Relaxed structures: ZnGa2Se4

In ZnGa2Se4, a fraction x of the Se atoms was replaced by S. Every composition used one cell of 7 atoms with 4 of these sites, and the atoms and the lattice relaxed.

ZnGa2Se4 (I-42m), relaxed in HSE06 (our DFT code):
{"group": "I-42m", "cell": {"a": 5.474, "c": 11.357}, "sites": [["Ga", "4d", 0, 0.5, 0.25], ["Se", "8i", 0.2346, 0.2346, 0.6208], ["Zn", "2a", 0, 0, 0]]}

ZnGa2Se4 (I-42m), relaxed in LDA (GPAW):
{"group": "I-42m", "cell": {"a": 5.378, "c": 10.945}, "sites": [["Ga", "4d", 0, 0.5, 0.25], ["Se", "8i", 0.2287, 0.2287, 0.6146], ["Zn", "2a", 0, 0, 0]]}

ZnGa2Se4 (I-42m), relaxed in r2SCAN+D4 (our DFT code):
{"group": "I-42m", "cell": {"a": 5.437, "c": 11.196}, "sites": [["Ga", "4d", 0, 0.5, 0.25], ["Se", "8i", 0.2331, 0.2331, 0.619], ["Zn", "2a", 0, 0, 0]]}

ZnGa2Se4 (I-42m), relaxed in HISS+SOC (our DFT code):
{"group": "I-42m", "cell": {"a": 5.437, "c": 11.273}, "sites": [["Ga", "4d", 0, 0.5, 0.25], ["Se", "8i", 0.2351, 0.2351, 0.6212], ["Zn", "2a", 0, 0, 0]]}

ZnGa2Se3S (Cm), relaxed in PBEsol (our DFT code):
{"group": "Cm", "cell": {"a": 7.619, "b": 7.545, "c": 6.659, "beta": 124.24}, "sites": [["Ga", "4b", 0.4979, 0.2542, 0.4956], ["S", "2a", 0.3628, 0.5, 0.2464], ["Se", "2a", 0.3835, 0, 0.2261], ["Se", "4b", 0.3812, 0.2285, 0.7654], ["Zn", "2a", 0.4954, 0.5, 0.0053]]}

ZnGa2Se3S (Cm), relaxed in r2SCAN (our DFT code):
{"group": "Cm", "cell": {"a": 7.671, "b": 7.594, "c": 6.739, "beta": 124.06}, "sites": [["Ga", "4b", 0.498, 0.2543, 0.4957], ["S", "2a", 0.3697, 0.5, 0.252], ["Se", "2a", 0.3822, 0, 0.2325], ["Se", "4b", 0.3783, 0.2333, 0.7593], ["Zn", "2a", 0.4954, 0.5, 0.0056]]}

ZnGa2Se3S (Cm), relaxed in r2SCAN+D4 (our DFT code):
{"group": "Cm", "cell": {"a": 7.632, "b": 7.56, "c": 6.699, "beta": 124.17}, "sites": [["Ga", "4b", 0.498, 0.2543, 0.4956], ["S", "2a", 0.367, 0.5, 0.25], ["Se", "2a", 0.3829, 0, 0.231], ["Se", "4b", 0.3795, 0.2319, 0.7611], ["Zn", "2a", 0.4952, 0.5, 0.0056]]}

ZnGa2Se3S (Cm), relaxed in HISS+SOC (our DFT code):
{"group": "Cm", "cell": {"a": 7.638, "b": 7.557, "c": 6.726, "beta": 123.87}, "sites": [["Ga", "4b", 0.498, 0.254, 0.4957], ["S", "2a", 0.3726, 0.5, 0.2555], ["Se", "2a", 0.3829, 0, 0.2348], ["Se", "4b", 0.3765, 0.2341, 0.7564], ["Zn", "2a", 0.4956, 0.5, 0.0055]]}

ZnGa2Se2S2 (C2), relaxed in HSE06 (our DFT code):
{"group": "C2", "cell": {"a": 12.277, "b": 5.317, "c": 5.358, "beta": 114.72}, "sites": [["Ga", "4c", 0.2494, 0.9998, 0.7565], ["S", "4c", 0.1283, 0.7404, 0.8745], ["Se", "4c", 0.1173, 0.2666, 0.3869], ["Zn", "2a", 0, 0.9863, 0]]}

ZnGa2Se2S2 (C2), relaxed in PBEsol (our DFT code):
{"group": "C2", "cell": {"a": 12.053, "b": 5.266, "c": 5.314, "beta": 115.08}, "sites": [["Ga", "4c", 0.2492, 0.9997, 0.7565], ["S", "4c", 0.1242, 0.7355, 0.8658], ["Se", "4c", 0.1133, 0.2717, 0.3872], ["Zn", "2a", 0, 0.9862, 0]]}

ZnGa2Se2S2 (C2), relaxed in r2SCAN (our DFT code):
{"group": "C2", "cell": {"a": 12.204, "b": 5.303, "c": 5.346, "beta": 114.96}, "sites": [["Ga", "4c", 0.2494, 0.9999, 0.7569], ["S", "4c", 0.1269, 0.7401, 0.8721], ["Se", "4c", 0.1164, 0.2671, 0.3855], ["Zn", "2a", 0, 0.9857, 0]]}

ZnGa2Se2S2 (C2), relaxed in LDA (GPAW):
{"group": "C2", "cell": {"a": 11.897, "b": 5.227, "c": 5.272, "beta": 115.4}, "sites": [["Ga", "4c", 0.2492, 0.9998, 0.7559], ["S", "4c", 0.1212, 0.7342, 0.8607], ["Se", "4c", 0.1113, 0.2731, 0.3858], ["Zn", "2a", 0, 0.9858, 0]]}

ZnGa2Se2S2 (C2), relaxed in r2SCAN+D4 (our DFT code):
{"group": "C2", "cell": {"a": 12.13, "b": 5.277, "c": 5.321, "beta": 115.1}, "sites": [["Ga", "4c", 0.2493, 0, 0.757], ["S", "4c", 0.1259, 0.7386, 0.8692], ["Se", "4c", 0.1157, 0.2688, 0.3859], ["Zn", "2a", 0, 0.9854, 0]]}

ZnGa2Se2S2 (C2), relaxed in HISS+SOC (our DFT code):
{"group": "C2", "cell": {"a": 12.191, "b": 5.279, "c": 5.323, "beta": 114.74}, "sites": [["Ga", "4c", 0.2493, 0.9999, 0.7566], ["S", "4c", 0.1287, 0.741, 0.8754], ["Se", "4c", 0.1177, 0.2661, 0.3865], ["Zn", "2a", 0, 0.986, 0]]}

ZnGa2SeS3 (Cm), relaxed in PBEsol (our DFT code):
{"group": "Cm", "cell": {"a": 7.348, "b": 7.435, "c": 6.479, "beta": 123.64}, "sites": [["Ga", "4b", 0.0017, 0.247, 0.5041], ["S", "2a", 0.3623, 0.5, 0.2502], ["S", "4b", 0.3772, 0.2376, 0.7601], ["Se", "2a", 0.3887, 0, 0.2262], ["Zn", "2a", 0.4911, 0.5, 0.9953]]}

ZnGa2SeS3 (Cm), relaxed in r2SCAN+D4 (our DFT code):
{"group": "Cm", "cell": {"a": 7.364, "b": 7.446, "c": 6.516, "beta": 123.64}, "sites": [["Ga", "4b", 0.0019, 0.2467, 0.5041], ["S", "2a", 0.3663, 0.5, 0.2532], ["S", "4b", 0.376, 0.2398, 0.7563], ["Se", "2a", 0.3874, 0, 0.231], ["Zn", "2a", 0.4905, 0.5, 0.995]]}

ZnGa2SeS3 (Cm), relaxed in HISS+SOC (our DFT code):
{"group": "Cm", "cell": {"a": 7.362, "b": 7.454, "c": 6.545, "beta": 123.29}, "sites": [["Ga", "4b", 0.0018, 0.247, 0.5041], ["S", "2a", 0.3722, 0.5, 0.2591], ["S", "4b", 0.3729, 0.2426, 0.7513], ["Se", "2a", 0.3875, 0, 0.2352], ["Zn", "2a", 0.4908, 0.5, 0.995]]}

ZnGa2S4 (I-42m), relaxed in HSE06 (our DFT code):
{"group": "I-42m", "cell": {"a": 5.205, "c": 10.898}, "sites": [["Ga", "4d", 0, 0.5, 0.25], ["S", "8i", 0.2398, 0.2398, 0.6243], ["Zn", "2a", 0, 0, 0]]}

ZnGa2S4 (I-42m), relaxed in LDA (GPAW):
{"group": "I-42m", "cell": {"a": 5.126, "c": 10.492}, "sites": [["Ga", "4d", 0, 0.5, 0.25], ["S", "8i", 0.2334, 0.2334, 0.6172], ["Zn", "2a", 0, 0, 0]]}

ZnGa2S4 (I-42m), relaxed in r2SCAN+D4 (our DFT code):
{"group": "I-42m", "cell": {"a": 5.167, "c": 10.719}, "sites": [["Ga", "4d", 0, 0.5, 0.25], ["S", "8i", 0.2375, 0.2375, 0.6221], ["Zn", "2a", 0, 0, 0]]}

ZnGa2S4 (I-42m), relaxed in HISS+SOC (our DFT code):
{"group": "I-42m", "cell": {"a": 5.17, "c": 10.814}, "sites": [["Ga", "4d", 0, 0.5, 0.25], ["S", "8i", 0.2403, 0.2403, 0.6246], ["Zn", "2a", 0, 0, 0]]}
